Relaxed structures: PbCN2

In PbCN2, every Pb atom was replaced by Fe, Co, Ni or Ge. Each began in the structure of PbCN2, and the atoms and the lattice relaxed within its symmetry.

PbCN2 (P63/mmc), relaxed in mBEEF (VASP):
{"group": "P6_3/mmc", "cell": {"a": 4.011, "c": 10.141}, "sites": [["C", "2c", "1/3", "2/3", 0.25], ["N", "4f", "1/3", "2/3", 0.1288], ["Pb", "2a", 0, 0, 0]]}

FeCN2 (P63/mmc), spin-polarized, not the ground state, relaxed in r2SCAN (VASP):
{"group": "P6_3/mmc", "cell": {"a": 3.148, "c": 9.622}, "sites": [["C", "2c", "1/3", "2/3", 0.25], ["Fe", "2a", 0, 0, 0], ["N", "4f", "1/3", "2/3", 0.1223]]}

FeCN2 (P63/mmc), spin-polarized, not the ground state, relaxed in mBEEF (VASP):
{"group": "P6_3/mmc", "cell": {"a": 3.198, "c": 9.575}, "sites": [["C", "2c", "1/3", "2/3", 0.25], ["Fe", "2a", 0, 0, 0], ["N", "4f", "1/3", "2/3", 0.122]]}

CoCN2 (P63/mmc), relaxed in r2SCAN (VASP):
{"group": "P6_3/mmc", "cell": {"a": 2.987, "c": 9.163}, "sites": [["C", "2c", "1/3", "2/3", 0.25], ["Co", "2a", 0, 0, 0], ["N", "4f", "1/3", "2/3", 0.1153]]}

CoCN2 (P63/mmc), relaxed in mBEEF (VASP):
{"group": "P6_3/mmc", "cell": {"a": 3.023, "c": 9.122}, "sites": [["C", "2c", "1/3", "2/3", 0.25], ["Co", "2a", 0, 0, 0], ["N", "4f", "1/3", "2/3", 0.1152]]}

NiCN2 (P63/mmc), not the ground state, relaxed in r2SCAN (VASP) (doubtful):
{"group": "P6_3/mmc", "cell": {"a": 3.051, "c": 9.157}, "sites": [["C", "2c", "1/3", "2/3", 0.25], ["N", "4f", "1/3", "2/3", 0.1151], ["Ni", "2a", 0, 0, 0]]}

NiCN2 (P63/mmc), not the ground state, relaxed in mBEEF (VASP) (doubtful):
{"group": "P6_3/mmc", "cell": {"a": 3.089, "c": 9.145}, "sites": [["C", "2c", "1/3", "2/3", 0.25], ["N", "4f", "1/3", "2/3", 0.1154], ["Ni", "2a", 0, 0, 0]]}

GeCN2 (P63/mmc), unstable to distortion according to a learned potential, relaxed in mBEEF (VASP):
{"group": "P6_3/mmc", "cell": {"a": 3.605, "c": 9.745}, "sites": [["C", "2c", "1/3", "2/3", 0.25], ["Ge", "2a", 0, 0, 0], ["N", "4f", "1/3", "2/3", 0.1239]]}

NiCN2 (P63/mmc), held on the lattice of PbCN2, spin-polarized, relaxed in r2SCAN (VASP):
{"group": "P6_3/mmc", "cell": {"a": 3.977, "c": 10.181}, "sites": [["C", "2c", "1/3", "2/3", 0.25], ["N", "4f", "1/3", "2/3", 0.127], ["Ni", "2a", 0, 0, 0]]}

NiCN2 (P63/mmc), held on the lattice of PbCN2, spin-polarized, relaxed in PBEsol (VASP):
{"group": "P6_3/mmc", "cell": {"a": 3.941, "c": 10.166}, "sites": [["C", "2c", "1/3", "2/3", 0.25], ["N", "4f", "1/3", "2/3", 0.1265], ["Ni", "2a", 0, 0, 0]]}

NiCN2 (P63/mmc), held on the lattice of PbCN2, spin-polarized, relaxed in mBEEF (VASP):
{"group": "P6_3/mmc", "cell": {"a": 4.012, "c": 10.14}, "sites": [["C", "2c", "1/3", "2/3", 0.25], ["N", "4f", "1/3", "2/3", 0.1271], ["Ni", "2a", 0, 0, 0]]}
